Magnetic moments of EuCu9Zn2 (P63/mmc)

The starting structure is that of Mg2NdCu9 (P63/mmc), with Nd replaced by Eu, and Mg replaced by Zn.

Method
VASP relaxed the atoms and the lattice in PBE+U, with PBE PAW potentials (Cu, Zn, Eu), a 520 eV cutoff, Gaussian smearing of 0.1 eV, U = 6 eV on Eu f and 6×6×2 k-points along the computed cell's own vectors. The spins are collinear and spin–orbit coupling is left out, so no moment has an orbital part. An atom's moment is the part within a sphere round it, so the atoms' moments needn't add up to the cell's. In a test, a search of spin orders like the one below ended with antiparallel spins for three in four known antiferromagnets, and with parallel ones for seven in eight ferromagnets.

Computing times, on virtual CPUs of a shared server
Method | k-points | Work | Runs | Total CPU time
PBE+U (VASP) | 6×6×2 | 1 cell of 24 atoms, relaxed | 4 | 15 h
A total includes any relaxation, mostly from another method's geometry, and further runs for band edges, spin states, other properties or references, whose cells and meshes can differ.

The PBE+U formation energy is against the pure elements, each relaxed by the same method, and has no fitted corrections. In a test on known compounds, such values lay typically 0.05 eV per atom from measured enthalpies, and over 0.18 in one case of ten. It doesn't show whether the crystal is stable against other compounds.

Structure
The crystal is hexagonal, P63/mmc (No. 194), with a = 5.079 Å, c = 15.739 Å. These and the sites are of the conventional cell, and the computed one has 24 atoms.

Element | Site | Position | Spin moment in PBE+U (μB)
Cu | 2c | 1/3, 2/3, 1/4 | 0.00
Cu | 12k | 0.1698, 0.3396, 0.1192 | 0.00
Cu | 2b | 0, 0, 1/4 | 0.00
Cu | 2a | 0, 0, 0 | 0.00
Zn | 4f | 2/3, 1/3, 0.0303 | 0.00
Eu | 2d | 2/3, 1/3, 1/4 | 6.71

Results
Property | Method and value
Net spin moment of the 24-atom cell | PBE+U gives 14.34 μB
Formation energy | PBE+U gives −0.033 eV/atom
Volume | PBE+U gives 14.65 Å³ per atom

In PBE+U the state given has parallel spins, and no gap or one of under 0.1 eV. Its spins started with sizes of 7 μB on Eu. The crystal was first relaxed from a start with parallel spins, and one other pattern of signs was then tried at that geometry. The first state is the one given. The other had antiparallel spins that cancel, and lay within 1 meV per atom of Eu of it, above or below. So small a difference leaves the true order open. The relaxation kept the symmetry of the atoms and their starting spins. Any distortions of under 0.02 Å were then averaged out.